Relaxed structures: BaLaNiRuO6

Films of BaLaNiRuO6 with (100) faces were cut to different thicknesses. Each has the bulk's composition, and bare surfaces. The in-plane lattice was held at the bulk's, and all atoms relaxed.

BaLaNiRuO6 (I-4), spin-polarized, relaxed in HSE06:
{"group": "I-4", "cell": {"a": 5.573, "c": 8.022}, "sites": [["Ba", "2a", 0, 0, 0], ["La", "2b", 0, 0, 0.5], ["Ni", "2c", 0, 0.5, 0.25], ["O", "4f", 0, 0.5, 0.5083], ["O", "8g", 0.1989, 0.7858, 0.7351], ["Ru", "2d", 0, 0.5, 0.75]]}

The (100) surface of BaLaNiRuO6 (I-4), 5.5 Å film, spin-polarized, relaxed in HSE06:
20
Lattice="5.574 0 0 0 8.0183 0 0 0 18.0966" pbc="T T F"
O 3.962 1.845 6.616
O 1.718 6.301 6.702
Ba 2.723 4.068 7.277
La 2.759 7.968 7.67
O 5.449 0.054 7.829
Ru 5.352 1.951 7.826
O 5.518 3.878 7.781
Ni 0.216 6.081 7.868
O 1.622 1.928 8.494
O 3.907 6.018 8.649
O 4.454 2.009 9.448
O 1.165 5.938 9.602
Ni 2.571 2.071 10.228
O 2.912 4.063 10.268
Ru 3.009 5.961 10.271
O 2.843 7.887 10.316
La 0.028 3.959 10.427
Ba 0.064 0.059 10.819
O 1.069 2.292 11.395
O 4.399 5.854 11.48

The (100) surface of BaLaNiRuO6 (I-4), 5.5 Å film, spin-polarized, relaxed in PBEsol:
20
Lattice="5.5278 0 0 0 7.9592 0 0 0 18.0966" pbc="T T F"
O 3.903 1.759 6.657
O 1.522 6.211 6.746
Ba 2.669 4.025 7.243
La 2.606 7.919 7.733
O 5.43 3.923 7.829
Ru 5.279 1.934 7.892
Ni 0.071 6.038 7.857
O 5.5 0.008 7.983
O 1.593 1.994 8.49
O 3.861 5.984 8.524
O 4.43 2.005 9.573
O 1.171 5.973 9.606
O 2.792 3.988 10.113
Ni 2.693 2.059 10.24
Ru 3.012 5.914 10.204
O 2.862 7.902 10.268
La 0.158 3.94 10.364
Ba 0.095 0.045 10.854
O 1.242 2.232 11.351
O 4.389 5.738 11.44

The (100) surface of BaLaNiRuO6 (I-4), 5.5 Å film, spin-polarized, relaxed in r2SCAN:
20
Lattice="5.5809 0 0 0 8.0251 0 0 0 18.0966" pbc="T T F"
O 3.967 1.826 6.613
O 1.663 6.297 6.702
Ba 2.722 4.064 7.261
La 2.731 7.977 7.668
O 5.516 3.91 7.797
O 5.483 0.036 7.873
Ru 5.357 1.952 7.85
Ni 0.186 6.081 7.878
O 1.63 1.954 8.523
O 3.915 6.028 8.603
O 4.456 2.015 9.494
O 1.16 5.966 9.574
Ni 2.604 2.068 10.219
O 2.888 4.049 10.224
Ru 3.015 5.965 10.247
O 2.856 7.923 10.3
La 0.059 3.964 10.428
Ba 0.069 0.052 10.836
O 1.128 2.284 11.395
O 4.404 5.839 11.484

The (100) surface of BaLaNiRuO6 (I-4), 5.5 Å film, spin-polarized, relaxed in r2SCAN+rVV10:
20
Lattice="5.5595 0 0 0 8.0004 0 0 0 18.0966" pbc="T T F"
O 3.949 1.819 6.612
O 1.653 6.274 6.696
Ba 2.71 4.051 7.271
La 2.715 7.953 7.673
Ru 5.336 1.948 7.849
O 5.492 3.906 7.795
O 5.468 0.034 7.875
Ni 0.181 6.054 7.871
O 1.625 1.953 8.534
O 3.899 6.011 8.603
O 4.44 2.011 9.493
O 1.155 5.953 9.563
Ni 2.599 2.054 10.225
O 2.871 4.034 10.221
Ru 3.004 5.948 10.248
O 2.847 7.907 10.301
La 0.065 3.952 10.424
Ba 0.069 0.05 10.826
O 1.127 2.274 11.4
O 4.39 5.819 11.485

The (100) surface of BaLaNiRuO6 (I-4), 8.3 Å film, spin-polarized, relaxed in HSE06:
30
Lattice="5.574 0 0 0 8.0183 0 0 0 20.8604" pbc="T T F"
O 3.912 1.893 6.623
O 1.761 6.331 6.641
Ba 2.708 4.089 7.411
O 5.558 3.901 7.648
O 5.401 0.063 7.689
Ru 5.362 1.991 7.737
Ni 0.159 6.071 7.689
La 2.752 7.938 7.697
O 1.568 1.886 8.653
O 3.916 6.004 8.825
O 4.477 2.141 9.356
O 1.182 5.874 9.366
Ni 2.787 1.994 10.43
O 2.787 4.031 10.43
La 0 4.066 10.43
Ru 2.787 5.939 10.43
O 2.787 7.909 10.43
Ba 0 7.986 10.43
O 1.097 2.141 11.505
O 4.392 5.874 11.495
O 1.658 6.004 12.035
O 4.006 1.886 12.208
Ru 0.212 1.991 13.124
O 0.173 0.063 13.171
O 0.016 3.901 13.212
Ni 5.415 6.071 13.171
La 2.822 7.938 13.163
Ba 2.866 4.089 13.449
O 1.662 1.893 14.237
O 3.813 6.331 14.22

The (100) surface of BaLaNiRuO6 (I-4), 8.3 Å film, spin-polarized, relaxed in PBEsol:
30
Lattice="5.5278 0 0 0 7.9592 0 0 0 20.8604" pbc="T T F"
O 3.775 1.826 6.641
O 1.528 6.219 6.735
Ba 2.632 4.036 7.476
O 5.392 0.02 7.701
Ru 5.269 1.975 7.738
O 5.454 3.927 7.727
La 2.633 7.901 7.748
Ni 0.039 6.038 7.791
O 1.52 1.895 8.701
O 3.847 6.011 8.733
O 4.37 2.11 9.384
O 1.109 5.845 9.406
Ba 0 0.002 10.43
Ni 2.764 1.996 10.43
La 0 3.986 10.43
O 2.764 3.981 10.43
Ru 2.764 5.912 10.43
O 2.764 7.907 10.43
O 1.158 2.11 11.476
O 4.419 5.845 11.455
O 1.681 6.011 12.127
O 4.008 1.895 12.16
Ru 0.259 1.975 13.123
O 0.074 3.927 13.133
Ni 5.488 6.038 13.07
La 2.895 7.901 13.112
O 0.136 0.02 13.159
Ba 2.896 4.036 13.385
O 3.999 6.219 14.126
O 1.752 1.826 14.22

The (100) surface of BaLaNiRuO6 (I-4), 8.3 Å film, spin-polarized, relaxed in r2SCAN:
30
Lattice="5.5809 0 0 0 8.0251 0 0 0 20.8604" pbc="T T F"
O 3.894 1.876 6.611
O 1.726 6.326 6.639
Ba 2.709 4.085 7.422
O 5.548 3.93 7.648
O 5.432 0.045 7.677
Ru 5.365 1.99 7.727
Ni 0.142 6.069 7.696
La 2.732 7.943 7.699
O 1.558 1.903 8.697
O 3.938 6.02 8.815
O 1.179 5.885 9.345
O 4.446 2.143 9.354
Ni 2.79 1.999 10.43
O 2.79 4.021 10.43
La 0 4.058 10.43
Ru 2.79 5.951 10.43
O 2.79 7.942 10.43
Ba 0 8.001 10.43
O 1.135 2.143 11.506
O 4.402 5.885 11.515
O 1.643 6.02 12.045
O 4.023 1.903 12.163
Ru 0.216 1.99 13.134
O 0.149 0.045 13.183
O 0.033 3.93 13.212
Ni 5.439 6.069 13.164
La 2.849 7.943 13.161
Ba 2.872 4.085 13.438
O 1.687 1.876 14.25
O 3.855 6.326 14.221

The (100) surface of BaLaNiRuO6 (I-4), 8.3 Å film, spin-polarized, relaxed in r2SCAN+rVV10:
30
Lattice="5.5595 0 0 0 8.0004 0 0 0 20.8604" pbc="T T F"
O 3.875 1.867 6.616
O 1.726 6.301 6.643
Ba 2.703 4.071 7.446
O 5.426 0.043 7.679
Ru 5.348 1.984 7.73
O 5.525 3.925 7.658
Ni 0.141 6.044 7.695
La 2.72 7.92 7.71
O 1.552 1.904 8.715
O 3.933 6.004 8.826
O 1.177 5.869 9.34
O 4.427 2.133 9.355
Ni 2.78 1.993 10.43
La 0 4.043 10.43
O 2.78 4.007 10.43
Ru 2.78 5.936 10.43
O 2.78 7.922 10.43
Ba 0 7.976 10.43
O 1.132 2.133 11.505
O 4.383 5.869 11.52
O 1.626 6.004 12.035
O 4.007 1.904 12.145
Ru 0.211 1.984 13.131
O 0.134 0.043 13.181
O 0.035 3.925 13.202
Ni 5.418 6.044 13.165
La 2.839 7.92 13.151
Ba 2.857 4.071 13.415
O 1.684 1.867 14.244
O 3.833 6.301 14.218

The (100) surface of BaLaNiRuO6 (I-4), 11.1 Å film, spin-polarized, relaxed in HSE06:
40
Lattice="5.574 0 0 0 8.0183 0 0 0 23.6241" pbc="T T F"
O 3.903 1.903 6.604
O 1.763 6.338 6.633
Ba 2.71 4.097 7.402
O 5.566 3.906 7.649
O 5.38 0.068 7.682
Ru 5.35 1.993 7.722
Ni 0.164 6.084 7.69
La 2.755 7.941 7.69
O 1.549 1.889 8.64
O 3.946 5.983 8.824
O 4.454 2.163 9.331
O 1.205 5.907 9.358
Ni 2.721 1.989 10.382
La 0.049 4.044 10.388
O 2.711 4.046 10.411
Ru 2.822 5.973 10.42
O 2.82 7.92 10.369
Ba -0.001 7.997 10.454
O 4.411 5.849 11.532
O 1.079 2.11 11.604
O 1.708 6.119 12.02
O 3.95 1.84 12.092
O 0.076 0.037 13.213
La 2.738 0.035 13.236
Ru 5.539 1.964 13.204
Ba 2.788 3.988 13.17
Ni 0.066 5.998 13.242
O 5.541 3.911 13.255
O 1.582 1.898 14.266
O 3.907 6.172 14.293
O 4.415 1.974 14.801
O 1.238 5.898 14.984
Ni 2.623 2.075 15.934
La 0.032 3.932 15.934
O 2.981 4.077 15.942
Ru 3.011 6.002 15.903
O 2.795 7.915 15.975
Ba 0.077 0.088 16.222
O 1.024 2.329 16.992
O 4.458 5.912 17.02

The (100) surface of BaLaNiRuO6 (I-4), 11.1 Å film, spin-polarized, relaxed in PBEsol:
40
Lattice="5.5278 0 0 0 7.9592 0 0 0 23.6241" pbc="T T F"
O 3.782 1.853 6.621
O 1.54 6.24 6.779
Ba 2.634 4.045 7.5
O 5.359 0.023 7.694
Ru 5.268 1.978 7.731
O 5.448 3.92 7.743
Ni 0.058 6.08 7.819
La 2.667 7.934 7.756
O 1.496 1.9 8.715
O 3.891 6.013 8.733
O 4.33 2.084 9.354
O 1.12 5.796 9.431
O 2.746 7.911 10.348
Ni 2.705 1.98 10.425
O 2.816 3.989 10.395
La 5.489 3.954 10.431
Ru 2.792 5.939 10.399
Ba 5.522 7.952 10.483
O 1.072 2.116 11.568
O 4.393 5.842 11.564
O 3.899 1.862 12.06
O 1.692 6.096 12.056
Ba 2.77 3.972 13.141
O 5.476 0.01 13.229
Ru 5.499 1.96 13.225
Ni 0.059 5.96 13.199
La 2.803 7.934 13.193
O 0.018 3.932 13.276
O 1.644 1.817 14.193
O 3.961 6.064 14.271
O 4.401 2.033 14.891
O 1.268 5.879 14.909
Ni 2.706 2.101 15.805
La 0.097 3.955 15.868
O 2.933 4.002 15.93
Ru 3.024 5.957 15.893
O 2.843 7.9 15.881
Ba 0.13 0.066 16.124
O 1.224 2.26 16.845
O 4.51 5.833 17.003

The (100) surface of BaLaNiRuO6 (I-4), 11.1 Å film, spin-polarized, relaxed in r2SCAN:
40
Lattice="5.5809 0 0 0 8.0251 0 0 0 23.6241" pbc="T T F"
O 3.884 1.885 6.593
O 1.734 6.334 6.63
Ba 2.714 4.093 7.417
O 5.556 3.935 7.648
O 5.416 0.049 7.666
Ru 5.356 1.992 7.71
Ni 0.152 6.081 7.693
La 2.737 7.949 7.688
O 1.542 1.907 8.683
O 3.969 6.007 8.818
O 4.429 2.16 9.332
O 1.201 5.907 9.335
Ni 2.731 1.994 10.383
La 0.039 4.039 10.394
O 2.733 4.034 10.403
Ru 2.822 5.982 10.42
O 2.811 7.951 10.38
Ba 5.578 8.006 10.449
O 1.112 2.106 11.603
O 4.415 5.867 11.56
O 1.678 6.118 12.021
O 3.956 1.854 12.064
O 0.058 0.021 13.221
La 2.751 0.027 13.23
Ru 5.549 1.969 13.204
O 5.561 3.938 13.244
Ba 2.794 3.994 13.175
Ni 0.06 6.006 13.241
O 1.589 1.894 14.289
O 3.942 6.172 14.292
O 4.403 1.994 14.806
O 1.249 5.919 14.941
Ni 2.639 2.068 15.931
La 0.054 3.936 15.936
Ru 3.016 6.005 15.914
O 2.955 4.062 15.958
O 2.815 7.948 15.977
Ba 0.077 0.081 16.207
O 1.057 2.321 16.994
O 4.487 5.897 17.031

The (100) surface of BaLaNiRuO6 (I-4), 11.1 Å film, spin-polarized, relaxed in r2SCAN+rVV10:
40
Lattice="5.5595 0 0 0 8.0004 0 0 0 23.6241" pbc="T T F"
O 3.866 1.874 6.604
O 1.733 6.31 6.64
Ba 2.707 4.079 7.44
O 5.412 0.047 7.675
Ru 5.339 1.987 7.716
O 5.531 3.931 7.656
Ni 0.151 6.054 7.698
La 2.725 7.926 7.706
O 1.535 1.911 8.703
O 3.96 5.994 8.832
O 4.409 2.149 9.335
O 1.196 5.885 9.34
Ni 2.722 1.988 10.387
La 0.034 4.023 10.406
O 2.736 4.019 10.409
Ru 2.812 5.964 10.427
O 2.795 7.931 10.392
Ba 5.557 7.981 10.451
O 1.116 2.095 11.605
O 4.395 5.857 11.573
O 1.663 6.095 12.019
O 3.944 1.857 12.051
O 0.043 0.019 13.215
La 2.746 0.023 13.218
Ru 5.528 1.964 13.197
O 5.544 3.931 13.232
Ba 2.782 3.981 13.173
Ni 0.057 5.989 13.237
O 1.584 1.884 14.284
O 3.93 6.149 14.289
O 4.379 1.994 14.792
O 1.245 5.911 14.921
Ni 2.628 2.053 15.926
La 0.055 3.926 15.918
O 2.928 4.048 15.949
Ru 3 5.987 15.908
O 2.808 7.931 15.969
Ba 0.073 0.079 16.184
O 1.047 2.31 16.984
O 4.474 5.874 17.02
